Relaxed structures: SnSiO4

The outermost plane of O on both faces of a (010) film of SnSiO4 was replaced by S or Se. The film has 24 atoms in its cell. They relaxed, at the in-plane lattice that an earlier step gave it.

A (010) film of SnSiO4, about 9 Å thick ({100} on the underlying tetragonal axes), relaxed in PBEsol (Quantum ESPRESSO):
24
Lattice="5.2865 0 0 -1.937 4.9053 0 0 0 21.7583" pbc="T T F"
O 1.397 0.694 6.507
O 3.204 3.571 6.547
Sn 1.775 2.447 7.391
Si -1.702 4.87 7.539
O -0.098 1.605 8.086
O 1.827 4.287 8.408
O -0.74 4.247 8.809
O 2.596 1.581 9.059
Si 0.745 4.852 9.726
Sn 4.345 2.365 9.757
O 0.719 3.268 10.47
O 4.092 0.55 10.703
O 1.449 0.55 11.055
O 3.362 3.268 11.289
Sn 1.702 2.365 12.001
Si -1.899 4.852 12.032
O -0.047 1.581 12.699
O 1.904 4.247 12.949
O -0.817 4.287 13.35
O 2.545 1.605 13.672
Si 0.941 4.87 14.219
Sn -0.868 2.447 14.367
O 0.561 3.571 15.211
O 4.04 0.694 15.252

A (010) film of SnSiO4, about 9 Å thick ({100} on the underlying tetragonal axes), with S for the outermost O, relaxed in PBEsol (Quantum ESPRESSO):
24
Lattice="5.2865 0 0 -1.937 4.9053 0 0 0 21.746" pbc="T T F"
S 0.209 4.337 5.462
S 3.458 4.514 5.828
Sn 1.594 2.428 6.764
Si 5.14 0.044 7.919
O -0.121 1.67 8.08
O 1.8 4.258 8.387
O -0.82 4.304 8.781
O 2.551 1.562 9.026
Si 2.618 0.017 9.746
Sn 4.214 2.43 9.74
O 0.633 3.309 10.429
O 4.107 0.559 10.663
O 1.464 0.559 11.083
O 3.277 3.309 11.317
Si 5.261 0.017 12
Sn 1.571 2.43 12.006
O -0.092 1.562 12.72
O 1.823 4.304 12.965
O -0.843 4.258 13.359
O 2.522 1.67 13.666
Si 2.497 0.044 13.827
Sn 4.237 2.428 14.982
S 0.815 4.514 15.918
S 2.852 4.337 16.284

A (010) film of SnSiO4, about 9 Å thick ({100} on the underlying tetragonal axes), with Se for the outermost O, relaxed in PBEsol (Quantum ESPRESSO):
24
Lattice="5.2865 0 0 -1.937 4.9053 0 0 0 21.746" pbc="T T F"
Se 0.414 4.282 5.228
Se 3.369 4.62 5.645
Sn 1.675 2.334 6.781
Si 5.104 0.047 7.918
O -0.131 1.672 8.086
O 1.772 4.266 8.403
O -0.846 4.3 8.76
O 2.533 1.57 9.035
Si 2.602 0.02 9.748
Sn 4.204 2.434 9.74
O 0.609 3.319 10.438
O 4.078 0.569 10.676
O 1.435 0.569 11.07
O 3.252 3.319 11.308
Si 5.245 0.02 11.998
Sn 1.561 2.434 12.006
O -0.11 1.57 12.711
O 1.798 4.3 12.986
O -0.871 4.266 13.343
O 2.512 1.672 13.66
Si 2.46 0.047 13.828
Sn 4.318 2.334 14.965
Se 0.726 4.62 16.101
Se 3.057 4.282 16.518
